Crystal record: ZrTiLi2 (Imma)

This crystal was derived from ZrAg (P4/nmm) by replacing Ag by Li, then replacing 50% of the Zr by Ti in an ordered pattern.

PBEsol: plane-wave DFT (VASP), gave the structure
PET-OMat-S: machine-learned potential, relaxed for itself
r2SCAN: meta-GGA DFT (GPAW), relaxed for itself
PBE: plane-wave DFT (GPAW), relaxed for itself

Computing times, on virtual CPUs of a shared server
Method | k-points | One run
PBEsol (VASP) | 9×9×9 | not given
PBE (GPAW) | 9×9×9 | 13 min on 8 CPUs
r2SCAN (GPAW) | 9×9×9 | 36 min on 8 CPUs
PET-OMat-S | n/a | under 1 s on 1 CPU
One run is the wall time to compute the 8-atom cell from scratch, at fixed geometry with those k-points, plus any analysis of its bands, orbitals and charges, which differs between methods.

The density of states is a broadened average over interpolated bands, and can be 20% or more from the value at the Fermi level itself.

Property | Method and value
Formation energy (eV/atom) | PBEsol gives 0.117, PET-OMat-S gives 0.102, PBE gives 0.104
Volume per atom (Å³) | PBEsol gives 19.56, PET-OMat-S gives 20.30, r2SCAN gives 20.28, PBE gives 20.09
Bulk modulus (GPa) | PET-OMat-S gives 30
Density of states within 0.4 eV of E_F (states/eV per atom) | PBEsol gives 0.82, r2SCAN gives 0.69, PBE gives 0.81
Shear modulus (GPa) | PET-OMat-S gives 16
Debye temperature from elasticity (K) | PET-OMat-S gives 276

It has no band gap in PBEsol.

At 0 K, local-orbital PW91 in the program SIESTA finds no imaginary vibration at the zone centre. In PBEsol it is unstable against its elements.

The crystal is orthorhombic (Imma). Its primitive cell in fractional coordinates:
a, b, c = 4.127, 4.173, 9.546 Å; α, β, γ = 102.63°, 102.48°, 90°
Ti 0.8012 0.8012 0.1024
Ti 0.6988 0.1988 0.8976
Zr 0.3093 0.3093 0.1186
Zr 0.1907 0.6907 0.8814
Li 0.0614 0.0614 0.6228
Li 0.5605 0.5605 0.6211
Li 0.4386 0.9386 0.3772
Li 0.9395 0.4395 0.3789